Computed properties of SrCaMgPBi (Cmc21)

This crystal was built from SrCaMgPSb (Cmc21) by replacing Sb by Bi.

How was it computed?
We optimised the atoms and lattice with plane-wave r2SCAN in our DFT code, keeping the symmetry. For comparison we relaxed it with the hybrid HSE06 (our DFT code) and PBEsol (our DFT code).

Computing times, on virtual CPUs of a shared AMD EPYC server
Method | k-points | One run
r2SCAN (our DFT code) | 6×4×6 | 2.8 min on 1 CPU
PBEsol (our DFT code) | 6×4×6 | 1.8 min on 1 CPU
r2SCAN+D3(BJ)-ATM+SOC (our DFT code) | 6×4×6 | 2.9 min on 2 CPUs
DD-r2SCANH (our DFT code) | 3×2×3 | 98 s on 1 CPU
HSE06 (our DFT code) | 4×2×4 | 98 s on 2 CPUs
One run is the wall time to compute the 10-atom cell from scratch, at fixed geometry with those k-points, plus any analysis of its bands, orbitals and charges, which differs between methods. One run of DD-r2SCANH (our DFT code) leaves out the run for its permittivity. Semilocal runs correct the energies, forces and stresses of HSE06 (our DFT code) for a coarse k-mesh, and a single run's time leaves them out.

Spin-orbit coupling is left out of the properties listed below, though the crystal holds Bi. The formation energy's elemental references include orthorhombic P. The HSE06 k-mesh is coarse, which can put its gap about 0.05 eV off.

Where are the atoms?
The crystal is orthorhombic (Cmc21). Its primitive cell in JSON:
{"lattice_angstrom": [[4.4628, 0.0, 0.0], [0.0, 0.0, 7.7992], [2.2314, -8.446, 0.0]], "species": ["Mg", "Mg", "P", "P", "Ca", "Ca", "Sr", "Sr", "Bi", "Bi"], "fractional": [[0.4035, 0.7061, 0.193], [0.5965, 0.2061, 0.807], [0.1643, 0.1189, 0.6713], [0.8357, 0.6189, 0.3287], [0.0373, 0.8785, 0.9254], [0.9627, 0.3785, 0.0746], [0.2202, 0.4918, 0.5597], [0.7798, 0.9918, 0.4403], [0.4286, 0.0854, 0.1428], [0.5714, 0.5854, 0.8572]]}

What does the calculation predict?
Property | r2SCAN | HSE06 | PBEsol
Band gap (eV) | 1.03 | 1.26 | 0.60
Formation energy (eV/atom) | −1.095 | −1.034 | −0.939
Volume per atom (Å³) | 29.40 | 29.35 | 28.43
Bulk modulus (GPa) | n/a | 39 | 38

In r2SCAN the gap is indirect; the valence edge is mainly Bi p. The hybrid DD-r2SCANH in our DFT code disagrees on the band gap, giving 1.58 eV. OFR2 in the program VASP has no result, as it failed a test of convergence.

What is known of its stability?
At 0 K, r2SCAN finds no imaginary vibration at the zone centre.